Computed properties of GeBi3GaTe7 (P3m1)

GeBi3GaTe7 was derived from GeBi3SbTe7 (P3m1; itself made from GeBi4Te7 by substitution) by replacing Sb by Ga.

Method
The geometry is from rVV10 (our DFT code, 420 eV cutoff) under symmetry constraints. Single-point runs followed with r2SCAN (VASP).

Computing times, on virtual CPUs of a shared Intel Xeon (Granite Rapids) server
Method | k-points | One run
rVV10 (our DFT code) | 8×8×2 | 5.6 min on 1 CPU
r2SCAN (VASP) | 8×8×2 | not given
One run is the wall time to compute the 12-atom cell from scratch, at fixed geometry with those k-points, plus any analysis of its bands, orbitals and charges, which differs between methods.

A machine-learned potential finds that this structure, once disturbed, distorts and gains at least 14 meV per atom. The density of states is a broadened average over interpolated bands, and can be 20% or more from the value at the Fermi level itself. The geometry comes from the rVV10 functional, which tends to make lattice constants too large, by up to about 3%.

Properties
Property | Method and value
Formation energy (eV/atom) | rVV10 gives −0.173
Volume per atom (Å³) | rVV10 gives 33.21
Density of states within 0.4 eV of E_F (states/eV per atom) | rVV10 gives 0.31, r2SCAN gives 0.23

It has no band gap in rVV10, and the states at the Fermi level are mainly Te p.

Structure
data_GeBi3GaTe7
_symmetry_space_group_name_H-M 'P3m1'
_symmetry_Int_Tables_number 156
_cell_length_a 4.387
_cell_length_b 4.387
_cell_length_c 23.907
_cell_angle_alpha 90
_cell_angle_beta 90
_cell_angle_gamma 120
loop_
_atom_site_label
_atom_site_fract_x
_atom_site_fract_y
_atom_site_fract_z
Ge1 0 0 0.9897
Ga1 0.6667 0.3333 0.8394
Te1 0.3333 0.6667 0.9214
Te2 0 0 0.5049
Te3 0 0 0.7846
Te4 0 0 0.2261
Te5 0.6667 0.3333 0.0622
Te6 0.6667 0.3333 0.3416
Te7 0.3333 0.6667 0.6687
Bi1 0.3333 0.6667 0.4167
Bi2 0.6667 0.3333 0.5938
Bi3 0.3333 0.6667 0.1508